Relaxed structures: WMo7N8

A uniaxial stress strained WMo7N8 along [0001]. Positive strain is tensile. The atoms and the rest of the lattice relaxed, so that the only stress is the imposed one.

WMo7N8 (P-6m2), -0.5% uniaxial strain along [0001], relaxed in PBEsol:
{"group": "P-6m2", "cell": {"a": 2.837, "c": 22.529}, "sites": [["Mo", "1b", 0, 0, 0.5], ["Mo", "2g", 0, 0, 0.1262], ["Mo", "2g", 0, 0, 0.2505], ["Mo", "2g", 0, 0, 0.3753], ["N", "2h", "1/3", "2/3", 0.1897], ["N", "2h", "1/3", "2/3", 0.3108], ["N", "2i", "2/3", "1/3", 0.0597], ["N", "2i", "2/3", "1/3", 0.4396], ["W", "1a", 0, 0, 0]]}

WMo7N8 (P-6m2), +0.5% uniaxial strain along [0001], relaxed in PBEsol:
{"group": "P-6m2", "cell": {"a": 2.83, "c": 22.755}, "sites": [["Mo", "1b", 0, 0, 0.5], ["Mo", "2g", 0, 0, 0.1263], ["Mo", "2g", 0, 0, 0.2506], ["Mo", "2g", 0, 0, 0.3753], ["N", "2h", "1/3", "2/3", 0.1898], ["N", "2h", "1/3", "2/3", 0.3107], ["N", "2i", "2/3", "1/3", 0.0595], ["N", "2i", "2/3", "1/3", 0.4397], ["W", "1a", 0, 0, 0]]}

WMo7N8 (P-6m2), +1% uniaxial strain along [0001], relaxed in PBEsol:
{"group": "P-6m2", "cell": {"a": 2.826, "c": 22.868}, "sites": [["Mo", "1b", 0, 0, 0.5], ["Mo", "2g", 0, 0, 0.1264], ["Mo", "2g", 0, 0, 0.2506], ["Mo", "2g", 0, 0, 0.3753], ["N", "2h", "1/3", "2/3", 0.1898], ["N", "2h", "1/3", "2/3", 0.3106], ["N", "2i", "2/3", "1/3", 0.0594], ["N", "2i", "2/3", "1/3", 0.4398], ["W", "1a", 0, 0, 0]]}

WMo7N8 (P-6m2), +1% uniaxial strain along [0001], other dimensions held, relaxed in PBEsol:
{"group": "P-6m2", "cell": {"a": 2.833, "c": 22.868}, "sites": [["Mo", "1b", 0, 0, 0.5], ["Mo", "2g", 0, 0, 0.1264], ["Mo", "2g", 0, 0, 0.2506], ["Mo", "2g", 0, 0, 0.3753], ["N", "2h", "1/3", "2/3", 0.1898], ["N", "2h", "1/3", "2/3", 0.3106], ["N", "2i", "2/3", "1/3", 0.0593], ["N", "2i", "2/3", "1/3", 0.4398], ["W", "1a", 0, 0, 0]]}
